Relaxed structures: CeCu2In

Films of CeCu2In with (110) faces were cut to different thicknesses. Each has the bulk's composition, and bare surfaces. The in-plane lattice was held at the bulk's, and all atoms relaxed.

The (110) surface of CeCu2In (Fm-3m), 4.7 Å film, spin-polarized, relaxed in PBEsol:
8
Lattice="4.6918 0 0 0 6.6353 0 0 0 15.3455" pbc="T T F"
Ce 2.346 3.318 6.296
Cu 0 1.321 6.585
Cu 0 5.314 6.585
In 2.346 0 6.836
In 0 3.318 8.509
Cu 2.346 1.996 8.76
Cu 2.346 4.639 8.76
Ce 0 0 9.049

The (110) surface of CeCu2In (Fm-3m), 7.0 Å film, spin-polarized, relaxed in PBEsol:
12
Lattice="4.6918 0 0 0 6.6353 0 0 0 17.691" pbc="T T F"
Ce 2.346 3.318 6.419
Cu 0 1.454 6.534
Cu 0 5.182 6.534
In 2.346 0 6.643
Ce 0 0 8.845
Cu 2.346 1.833 8.845
In 0 3.318 8.845
Cu 2.346 4.802 8.845
In 2.346 0 11.048
Cu 0 1.454 11.157
Cu 0 5.182 11.157
Ce 2.346 3.318 11.272

The (110) surface of CeCu2In (Fm-3m), 9.4 Å film, spin-polarized, relaxed in PBEsol:
16
Lattice="4.6918 0 0 0 6.6353 0 0 0 20.0364" pbc="T T F"
Ce 2.346 3.318 6.337
In 2.346 0 6.577
Cu 0 1.523 6.623
Cu 0 5.112 6.623
Cu 2.346 1.768 8.715
Cu 2.346 4.868 8.715
In 0 3.318 8.838
Ce 0 0 8.924
Ce 2.346 3.318 11.113
In 2.346 0 11.198
Cu 0 1.55 11.322
Cu 0 5.085 11.322
Cu 2.346 1.795 13.413
Cu 2.346 4.84 13.413
In 0 3.318 13.459
Ce 0 0 13.699
